Relaxed structures: BiInSb2Te6

In BiInSb2Te6, every In atom was replaced by Al, Sc or Ga. Each began in the structure of BiInSb2Te6, and the atoms and the lattice relaxed within its symmetry.

BiInSb2Te6 (R3m), relaxed in r2SCAN+D3(BJ) (VASP):
{"group": "R3m", "cell": {"a": 4.307, "c": 61.425}, "sites": [["Bi", "3a", 0, 0, 0.301], ["In", "3a", 0, 0, 0.8009], ["Sb", "3a", 0, 0, 0.1974], ["Sb", "3a", 0, 0, 0.7001], ["Te", "3a", 0, 0, 0.0012], ["Te", "3a", 0, 0, 0.1102], ["Te", "3a", 0, 0, 0.3939], ["Te", "3a", 0, 0, 0.4988], ["Te", "3a", 0, 0, 0.6055], ["Te", "3a", 0, 0, 0.8912]]}

BiInSb2Te6 (R3m), relaxed in rev-vdW-DF2 (VASP):
{"group": "R3m", "cell": {"a": 4.344, "c": 60.157}, "sites": [["Bi", "3a", 0, 0, 0.6997], ["In", "3a", 0, 0, 0.2], ["Sb", "3a", 0, 0, 0.299], ["Sb", "3a", 0, 0, 0.8019], ["Te", "3a", 0, 0, 0.1071], ["Te", "3a", 0, 0, 0.3962], ["Te", "3a", 0, 0, 0.5013], ["Te", "3a", 0, 0, 0.6042], ["Te", "3a", 0, 0, 0.8917], ["Te", "3a", 0, 0, 0.9988]]}

BiInSb2Te6 (R3m), relaxed in LDA (CP2K):
{"group": "R3m", "cell": {"a": 4.293, "c": 58.789}, "sites": [["Bi", "3a", 0, 0, 0.6999], ["In", "3a", 0, 0, 0.2], ["Sb", "3a", 0, 0, 0.2988], ["Sb", "3a", 0, 0, 0.8019], ["Te", "3a", 0, 0, 0.1067], ["Te", "3a", 0, 0, 0.3968], ["Te", "3a", 0, 0, 0.5016], ["Te", "3a", 0, 0, 0.6036], ["Te", "3a", 0, 0, 0.892], ["Te", "3a", 0, 0, 0.9988]]}

BiAlSb2Te6 (R3m), relaxed in rev-vdW-DF2 (VASP):
{"group": "R3m", "cell": {"a": 4.255, "c": 60.675}, "sites": [["Al", "3a", 0, 0, 0.8006], ["Bi", "3a", 0, 0, 0.3004], ["Sb", "3a", 0, 0, 0.1964], ["Sb", "3a", 0, 0, 0.7018], ["Te", "3a", 0, 0, 0.0015], ["Te", "3a", 0, 0, 0.1117], ["Te", "3a", 0, 0, 0.3969], ["Te", "3a", 0, 0, 0.4957], ["Te", "3a", 0, 0, 0.6035], ["Te", "3a", 0, 0, 0.8915]]}

BiAlSb2Te6 (R3m), relaxed in LDA (CP2K):
{"group": "R3m", "cell": {"a": 4.21, "c": 59.315}, "sites": [["Al", "3a", 0, 0, 0.1995], ["Bi", "3a", 0, 0, 0.6997], ["Sb", "3a", 0, 0, 0.298], ["Sb", "3a", 0, 0, 0.8034], ["Te", "3a", 0, 0, 0.108], ["Te", "3a", 0, 0, 0.397], ["Te", "3a", 0, 0, 0.5045], ["Te", "3a", 0, 0, 0.6027], ["Te", "3a", 0, 0, 0.8887], ["Te", "3a", 0, 0, 0.9985]]}

BiScSb2Te6 (R3m), relaxed in rev-vdW-DF2 (VASP):
{"group": "R3m", "cell": {"a": 4.286, "c": 61.228}, "sites": [["Bi", "3a", 0, 0, 0.6994], ["Sb", "3a", 0, 0, 0.2992], ["Sb", "3a", 0, 0, 0.802], ["Sc", "3a", 0, 0, 0.1988], ["Te", "3a", 0, 0, 0.1078], ["Te", "3a", 0, 0, 0.3959], ["Te", "3a", 0, 0, 0.5032], ["Te", "3a", 0, 0, 0.6047], ["Te", "3a", 0, 0, 0.8897], ["Te", "3a", 0, 0, 0.9992]]}

BiScSb2Te6 (R3m), relaxed in LDA (CP2K):
{"group": "R3m", "cell": {"a": 4.234, "c": 59.969}, "sites": [["Bi", "3a", 0, 0, 0.3004], ["Sb", "3a", 0, 0, 0.1983], ["Sb", "3a", 0, 0, 0.7009], ["Sc", "3a", 0, 0, 0.8011], ["Te", "3a", 0, 0, 0.0007], ["Te", "3a", 0, 0, 0.11], ["Te", "3a", 0, 0, 0.3956], ["Te", "3a", 0, 0, 0.4966], ["Te", "3a", 0, 0, 0.6036], ["Te", "3a", 0, 0, 0.8927]]}

BiGaSb2Te6 (R3m), relaxed in rev-vdW-DF2 (VASP):
{"group": "R3m", "cell": {"a": 4.279, "c": 59.883}, "sites": [["Bi", "3a", 0, 0, 0.3003], ["Ga", "3a", 0, 0, 0.7994], ["Sb", "3a", 0, 0, 0.196], ["Sb", "3a", 0, 0, 0.7024], ["Te", "3a", 0, 0, 0.0021], ["Te", "3a", 0, 0, 0.1103], ["Te", "3a", 0, 0, 0.3979], ["Te", "3a", 0, 0, 0.4967], ["Te", "3a", 0, 0, 0.6032], ["Te", "3a", 0, 0, 0.8918]]}

BiGaSb2Te6 (R3m), relaxed in LDA (CP2K):
{"group": "R3m", "cell": {"a": 4.229, "c": 58.556}, "sites": [["Bi", "3a", 0, 0, 0.6999], ["Ga", "3a", 0, 0, 0.2007], ["Sb", "3a", 0, 0, 0.2974], ["Sb", "3a", 0, 0, 0.804], ["Te", "3a", 0, 0, 0.1078], ["Te", "3a", 0, 0, 0.3974], ["Te", "3a", 0, 0, 0.5035], ["Te", "3a", 0, 0, 0.6014], ["Te", "3a", 0, 0, 0.8901], ["Te", "3a", 0, 0, 0.9979]]}

BiGaSb2Te6 (R3m), held on the lattice of BiInSb2Te6, relaxed in r2SCAN+D3(BJ) (VASP):
{"group": "R3m", "cell": {"a": 4.307, "c": 61.435}, "sites": [["Bi", "3a", 0, 0, 0.6986], ["Ga", "3a", 0, 0, 0.1994], ["Sb", "3a", 0, 0, 0.299], ["Sb", "3a", 0, 0, 0.8049], ["Te", "3a", 0, 0, 0.1108], ["Te", "3a", 0, 0, 0.3942], ["Te", "3a", 0, 0, 0.5029], ["Te", "3a", 0, 0, 0.605], ["Te", "3a", 0, 0, 0.8871], ["Te", "3a", 0, 0, 0.998]]}

BiGaSb2Te6 (R3m), held on the lattice of BiInSb2Te6, relaxed in rev-vdW-DF2 (VASP):
{"group": "R3m", "cell": {"a": 4.344, "c": 60.161}, "sites": [["Bi", "3a", 0, 0, 0.3006], ["Ga", "3a", 0, 0, 0.7995], ["Sb", "3a", 0, 0, 0.1959], ["Sb", "3a", 0, 0, 0.702], ["Te", "3a", 0, 0, 0.0021], ["Te", "3a", 0, 0, 0.1108], ["Te", "3a", 0, 0, 0.3971], ["Te", "3a", 0, 0, 0.497], ["Te", "3a", 0, 0, 0.604], ["Te", "3a", 0, 0, 0.8911]]}

BiGaSb2Te6 (R3m), held on the lattice of BiInSb2Te6, relaxed in LDA (CP2K):
{"group": "R3m", "cell": {"a": 4.293, "c": 58.79}, "sites": [["Bi", "3a", 0, 0, 0.3004], ["Ga", "3a", 0, 0, 0.7994], ["Sb", "3a", 0, 0, 0.1959], ["Sb", "3a", 0, 0, 0.7023], ["Te", "3a", 0, 0, 0.0021], ["Te", "3a", 0, 0, 0.1105], ["Te", "3a", 0, 0, 0.3978], ["Te", "3a", 0, 0, 0.4968], ["Te", "3a", 0, 0, 0.6034], ["Te", "3a", 0, 0, 0.8916]]}
